Relaxed structures: HfZr2Ag

In HfZr2Ag, a fraction x of the Hf atoms was replaced by Ti. Every composition used one cell of 12 atoms with 3 of these sites, and the atoms and the lattice relaxed.

HfZr2Ag (Cmmm), relaxed in r2SCAN (our DFT code):
{"group": "Cmmm", "cell": {"a": 4.505, "b": 4.507, "c": 8.433}, "sites": [["Ag", "2d", 0, 0, 0.5], ["Hf", "2a", 0, 0, 0], ["Zr", "4l", 0, 0.5, 0.2586]]}

HfZr2Ag (Cmmm), relaxed in PBEsol (our DFT code):
{"group": "Cmmm", "cell": {"a": 4.448, "b": 4.451, "c": 8.34}, "sites": [["Ag", "2d", 0, 0, 0.5], ["Hf", "2a", 0, 0, 0], ["Zr", "4l", 0, 0.5, 0.2582]]}

HfZr2Ag (Cmmm), relaxed in mBEEF (VASP):
{"group": "Cmmm", "cell": {"a": 4.479, "b": 4.48, "c": 8.379}, "sites": [["Ag", "2d", 0, 0, 0.5], ["Hf", "2a", 0, 0, 0], ["Zr", "4l", 0, 0.5, 0.2564]]}

HfZr2Ag (Cmmm), relaxed in HSE06 (our DFT code):
{"group": "Cmmm", "cell": {"a": 4.519, "b": 4.521, "c": 8.46}, "sites": [["Ag", "2d", 0, 0, 0.5], ["Hf", "2a", 0, 0, 0], ["Zr", "4l", 0, 0.5, 0.2583]]}

Hf2TiZr6Ag3 (Cmmm), relaxed in PBEsol (our DFT code):
{"group": "Cmmm", "cell": {"a": 4.397, "b": 13.211, "c": 8.351}, "sites": [["Ag", "2d", 0, 0, 0.5], ["Ag", "4j", 0, 0.3332, 0.5], ["Hf", "4i", 0, 0.3358, 0], ["Ti", "2a", 0, 0, 0], ["Zr", "4l", 0, 0.5, 0.2533], ["Zr", "8n", 0, 0.1654, 0.2548]]}

Hf2TiZr6Ag3 (Cmmm), relaxed in mBEEF (VASP):
{"group": "Cmmm", "cell": {"a": 4.435, "b": 13.299, "c": 8.393}, "sites": [["Ag", "2d", 0, 0, 0.5], ["Ag", "4j", 0, 0.3334, 0.5], ["Hf", "4i", 0, 0.3356, 0], ["Ti", "2a", 0, 0, 0], ["Zr", "4l", 0, 0.5, 0.2521], ["Zr", "8n", 0, 0.1656, 0.2534]]}

Hf2TiZr6Ag3 (Cmmm), relaxed in HSE06 (our DFT code):
{"group": "Cmmm", "cell": {"a": 4.466, "b": 13.428, "c": 8.453}, "sites": [["Ag", "2d", 0, 0, 0.5], ["Ag", "4j", 0, 0.3332, 0.5], ["Hf", "4i", 0, 0.3359, 0], ["Ti", "2a", 0, 0, 0], ["Zr", "4l", 0, 0.5, 0.2527], ["Zr", "8n", 0, 0.1652, 0.2546]]}

HfTi2Zr6Ag3 (Cmmm), relaxed in PBEsol (our DFT code):
{"group": "Cmmm", "cell": {"a": 4.353, "b": 13.093, "c": 8.335}, "sites": [["Ag", "2d", 0, 0, 0.5], ["Ag", "4j", 0, 0.3332, 0.5], ["Hf", "2a", 0, 0, 0], ["Ti", "4i", 0, 0.3307, 0], ["Zr", "4l", 0, 0.5, 0.252], ["Zr", "8n", 0, 0.1682, 0.249]]}

TiZr2Ag (Cmmm), relaxed in r2SCAN (our DFT code):
{"group": "Cmmm", "cell": {"a": 4.382, "b": 4.393, "c": 8.342}, "sites": [["Ag", "2d", 0, 0, 0.5], ["Ti", "2a", 0, 0, 0], ["Zr", "4l", 0, 0.5, 0.2454]]}

TiZr2Ag (Cmmm), relaxed in PBEsol (our DFT code):
{"group": "Cmmm", "cell": {"a": 4.322, "b": 4.334, "c": 8.271}, "sites": [["Ag", "2d", 0, 0, 0.5], ["Ti", "2a", 0, 0, 0], ["Zr", "4l", 0, 0.5, 0.2454]]}

TiZr2Ag (Cmmm), relaxed in HSE06 (our DFT code):
{"group": "Cmmm", "cell": {"a": 4.389, "b": 4.397, "c": 8.361}, "sites": [["Ag", "2d", 0, 0, 0.5], ["Ti", "2a", 0, 0, 0], ["Zr", "4l", 0, 0.5, 0.2439]]}
